Relaxed structures: SrAuAg

In SrAuAg, every Sr atom was replaced by Ba or Eu. Each began in the structure of SrAuAg, and the atoms and the lattice relaxed within its symmetry.

SrAuAg (C2/m), relaxed in LDA (SIESTA):
{"group": "C2/m", "cell": {"a": 10.832, "b": 4.697, "c": 7.398, "beta": 132.12}, "sites": [["Ag", "4i", 0.1603, 0.5, 0.0963], ["Au", "4i", 0.166, 0.5, 0.7124], ["Sr", "4i", 0.0465, 0, 0.2991]]}

BaAuAg (C2/m), relaxed in LDA (SIESTA):
{"group": "C2/m", "cell": {"a": 11.641, "b": 4.741, "c": 8.17, "beta": 134.57}, "sites": [["Ag", "4i", 0.0004, 0.5, 0.8359], ["Au", "4i", 0.0004, 0, 0.6707], ["Ba", "4i", 0.2474, 0.5, 0.747]]}

BaAuAg (C2/m), held on the lattice of SrAuAg, relaxed in PBEsol (VASP):
{"group": "C2/m", "cell": {"a": 10.962, "b": 4.733, "c": 7.49, "beta": 131.97}, "sites": [["Ag", "4i", 0.1597, 0.5, 0.0955], ["Au", "4i", 0.1657, 0.5, 0.7156], ["Ba", "4i", 0.0477, 0, 0.3013]]}
